Crystal record: Cu4AlGa3Te8 (P1)

This crystal was derived from AgGaTe2 (P21/c) by replacing 25% of the Ga by Al in an ordered pattern, then replacing Ag by Cu.

PBEsol: plane-wave DFT (VASP), gave the structure
HSE06: hybrid DFT (VASP), at the PBEsol geometry
PET-OMAD-S+D3(BJ): machine-learned potential, relaxed for itself

Computing times, on virtual CPUs of a shared Intel Xeon server
Method | k-points | One run
PBEsol (VASP) | 3×3×4 | 3.3 min on 6 CPUs
r2SCAN (VASP) | 3×3×4 | 8.4 min on 8 CPUs
HSE06 (VASP) | 2×2×2 | 4.5 min on 16 CPUs
PET-OMAD-S+D3(BJ) | n/a | under 1 s on 1 CPU
One run is the wall time to compute the 16-atom cell from scratch, at fixed geometry with those k-points, plus any analysis of its bands, orbitals and charges, which differs between methods.

Spin-orbit coupling is left out of the properties listed below, though the crystal holds Te.

The crystal is triclinic (P1). Its primitive cell in extended XYZ format, in Å:
16
Lattice="8.1674 -0.0009 -0.1048 -0.0002 7.7701 0.0067 -3.0979 0.006 6.6382" pbc="T T T"
Al -0.491 1.032 6.596
Ga 2.447 6.747 6.571
Ga 3.999 4.926 3.247
Ga 1.086 2.847 3.293
Cu -1.604 5.016 5.984
Cu 6.657 2.763 0.563
Cu 5.14 1.122 3.892
Cu -0.06 6.645 2.652
Te 0.396 1.101 1.447
Te 4.677 6.676 5.095
Te 6.222 4.984 1.768
Te -1.142 2.801 4.767
Te 1.726 4.997 1.883
Te 3.357 2.774 4.659
Te 4.866 1.111 1.344
Te 0.181 6.665 5.197

Al has 4 Te at 2.63 to 2.67 Å; Ga has 4 Te at 2.63 to 2.67 Å; Cu has 4 Te at 2.55 to 2.65 Å.

At 0 K, PET-OMAD-S+D3(BJ) finds no imaginary vibration at the zone centre.

Method | Band gap (eV) | Formation energy (eV/atom) | Volume per atom (Å³) | Bulk modulus (GPa)
PBEsol | 0.27 | −0.174 | 26.17 | n/a
HSE06 | 1.07 | n/a | n/a | n/a
PET-OMAD-S+D3(BJ) | n/a | −0.084 | 25.14 | 55

The PBEsol gap is so narrow that the bands may be crossed or inverted.